Relaxed structures: Ti2SiGe

Shear strain was applied to Ti2SiGe between [010] and [001]. The strain is the decrease of the right angle between them, in hundredths of a radian. Indices refer to the conventional cell of the ordered crystal (Pmmm). Only the atoms relaxed in the strained cells.

Ti2SiGe (Pmmm), +1.5% shear strain between [010] and [001], relaxed in PBEsol (VASP):
{"group": "P2/m", "cell": {"a": 3.769, "b": 3.628, "c": 4.346, "beta": 90.86}, "sites": [["Ge", "1d", 0.5, 0, 0], ["Si", "1h", 0.5, 0.5, 0.5], ["Ti", "1b", 0, 0.5, 0], ["Ti", "1c", 0, 0, 0.5]]}

Ti2SiGe (Pmmm), +3% shear strain between [010] and [001], relaxed in PBEsol (VASP):
{"group": "P2/m", "cell": {"a": 3.769, "b": 3.628, "c": 4.346, "beta": 91.72}, "sites": [["Ge", "1d", 0.5, 0, 0], ["Si", "1h", 0.5, 0.5, 0.5], ["Ti", "1b", 0, 0.5, 0], ["Ti", "1c", 0, 0, 0.5]]}

Ti2SiGe (Pmmm), +4.5% shear strain between [010] and [001], relaxed in PBEsol (VASP):
{"group": "P2/m", "cell": {"a": 3.769, "b": 3.628, "c": 4.347, "beta": 92.58}, "sites": [["Ge", "1d", 0.5, 0, 0], ["Si", "1h", 0.5, 0.5, 0.5], ["Ti", "1b", 0, 0.5, 0], ["Ti", "1c", 0, 0, 0.5]]}
